Relaxed structures: YScGaN3

A uniaxial stress strained YScGaN3 along [1-100]. Positive strain is tensile. The atoms and the rest of the lattice relaxed, so that the only stress is the imposed one.

YScGaN3 (P3m1), +0.5% uniaxial strain along [1-100], relaxed in r2SCAN (VASP):
{"group": "Cm", "cell": {"a": 5.654, "b": 3.238, "c": 7.749, "beta": 90.36}, "sites": [["Ga", "2a", 0.3364, 0, 0.3383], ["N", "2a", 0.1694, 0.5, 0.191], ["N", "2a", 0.3319, 0, 0.8212], ["N", "2a", 0.4966, 0.5, 0.4921], ["Sc", "2a", 0.1649, 0.5, 0.651], ["Y", "2a", 0.0008, 0, 0.0065]]}

YScGaN3 (P3m1), +0.5% uniaxial strain along [1-100], relaxed in PBEsol (Quantum ESPRESSO):
{"group": "Cm", "cell": {"a": 5.624, "b": 3.222, "c": 7.683, "beta": 90.33}, "sites": [["Ga", "2a", 0.3349, 0, 0.3383], ["N", "2a", 0.1693, 0.5, 0.1908], ["N", "2a", 0.3323, 0, 0.8206], ["N", "2a", 0.4971, 0.5, 0.4938], ["Sc", "2a", 0.1653, 0.5, 0.6506], ["Y", "2a", 0.0011, 0, 0.0059]]}

YScGaN3 (P3m1), +0.5% uniaxial strain along [1-100], relaxed in LDA (VASP):
{"group": "Cm", "cell": {"a": 5.582, "b": 3.198, "c": 7.621, "beta": 90.29}, "sites": [["Ga", "2a", 0.3347, 0, 0.3385], ["N", "2a", 0.1691, 0.5, 0.1914], ["N", "2a", 0.3324, 0, 0.8205], ["N", "2a", 0.4974, 0.5, 0.4931], ["Sc", "2a", 0.1654, 0.5, 0.6503], ["Y", "2a", 0.001, 0, 0.0063]]}

YScGaN3 (P3m1), +1% uniaxial strain along [1-100], relaxed in r2SCAN (VASP):
{"group": "Cm", "cell": {"a": 5.682, "b": 3.229, "c": 7.747, "beta": 90.7}, "sites": [["Ga", "2a", 0.3383, 0, 0.338], ["N", "2a", 0.1719, 0.5, 0.191], ["N", "2a", 0.3309, 0, 0.8214], ["N", "2a", 0.4934, 0.5, 0.4925], ["Sc", "2a", 0.1638, 0.5, 0.6508], ["Y", "2a", 0.0018, 0, 0.0063]]}

YScGaN3 (P3m1), +1% uniaxial strain along [1-100], relaxed in PBEsol (Quantum ESPRESSO):
{"group": "Cm", "cell": {"a": 5.652, "b": 3.213, "c": 7.68, "beta": 90.66}, "sites": [["Ga", "2a", 0.3373, 0, 0.3381], ["N", "2a", 0.1718, 0.5, 0.1908], ["N", "2a", 0.3311, 0, 0.8208], ["N", "2a", 0.494, 0.5, 0.4941], ["Sc", "2a", 0.1639, 0.5, 0.6505], ["Y", "2a", 0.0019, 0, 0.0057]]}

YScGaN3 (P3m1), +1.5% uniaxial strain along [1-100], relaxed in r2SCAN (VASP):
{"group": "Cm", "cell": {"a": 5.711, "b": 3.221, "c": 7.747, "beta": 91.04}, "sites": [["Ga", "2a", 0.341, 0, 0.3376], ["N", "2a", 0.1742, 0.5, 0.1911], ["N", "2a", 0.3296, 0, 0.8217], ["N", "2a", 0.49, 0.5, 0.493], ["Sc", "2a", 0.1626, 0.5, 0.6506], ["Y", "2a", 0.0025, 0, 0.0059]]}

YScGaN3 (P3m1), +1.5% uniaxial strain along [1-100], relaxed in PBEsol (Quantum ESPRESSO):
{"group": "Cm", "cell": {"a": 5.68, "b": 3.205, "c": 7.681, "beta": 91.02}, "sites": [["Ga", "2a", 0.3413, 0, 0.3376], ["N", "2a", 0.1742, 0.5, 0.1909], ["N", "2a", 0.3295, 0, 0.8212], ["N", "2a", 0.4903, 0.5, 0.4947], ["Sc", "2a", 0.1623, 0.5, 0.6503], ["Y", "2a", 0.0024, 0, 0.0053]]}

YScGaN3 (P3m1), +1.5% uniaxial strain along [1-100], relaxed in LDA (VASP):
{"group": "Cm", "cell": {"a": 5.637, "b": 3.182, "c": 7.616, "beta": 90.89}, "sites": [["Ga", "2a", 0.3399, 0, 0.3379], ["N", "2a", 0.1737, 0.5, 0.1915], ["N", "2a", 0.33, 0, 0.8209], ["N", "2a", 0.4914, 0.5, 0.4939], ["Sc", "2a", 0.1626, 0.5, 0.65], ["Y", "2a", 0.0024, 0, 0.0058]]}

YScGaN3 (P3m1), +1.5% uniaxial strain along [1-100], other dimensions held, relaxed in r2SCAN (VASP):
{"group": "Cm", "cell": {"a": 5.71, "b": 3.248, "c": 7.752, "beta": 90.0}, "sites": [["Ga", "2a", 0.3379, 0, 0.3381], ["N", "2a", 0.1697, 0.5, 0.1907], ["N", "2a", 0.3313, 0, 0.8215], ["N", "2a", 0.4959, 0.5, 0.4925], ["Sc", "2a", 0.1648, 0.5, 0.6509], ["Y", "2a", 0.0004, 0, 0.0063]]}

YScGaN3 (P3m1), +1.5% uniaxial strain along [1-100], other dimensions held, relaxed in PBEsol (Quantum ESPRESSO):
{"group": "Cm", "cell": {"a": 5.68, "b": 3.231, "c": 7.686, "beta": 90.0}, "sites": [["Ga", "2a", 0.3357, 0, 0.3381], ["N", "2a", 0.1697, 0.5, 0.1905], ["N", "2a", 0.3318, 0, 0.821], ["N", "2a", 0.4967, 0.5, 0.4942], ["Sc", "2a", 0.1653, 0.5, 0.6505], ["Y", "2a", 0.0008, 0, 0.0057]]}

YScGaN3 (P3m1), +1.5% uniaxial strain along [1-100], other dimensions held, relaxed in LDA (VASP):
{"group": "Cm", "cell": {"a": 5.637, "b": 3.207, "c": 7.626, "beta": 90.0}, "sites": [["Ga", "2a", 0.3356, 0, 0.3382], ["N", "2a", 0.1697, 0.5, 0.1911], ["N", "2a", 0.3319, 0, 0.8209], ["N", "2a", 0.4968, 0.5, 0.4935], ["Sc", "2a", 0.1653, 0.5, 0.6502], ["Y", "2a", 0.0008, 0, 0.0061]]}
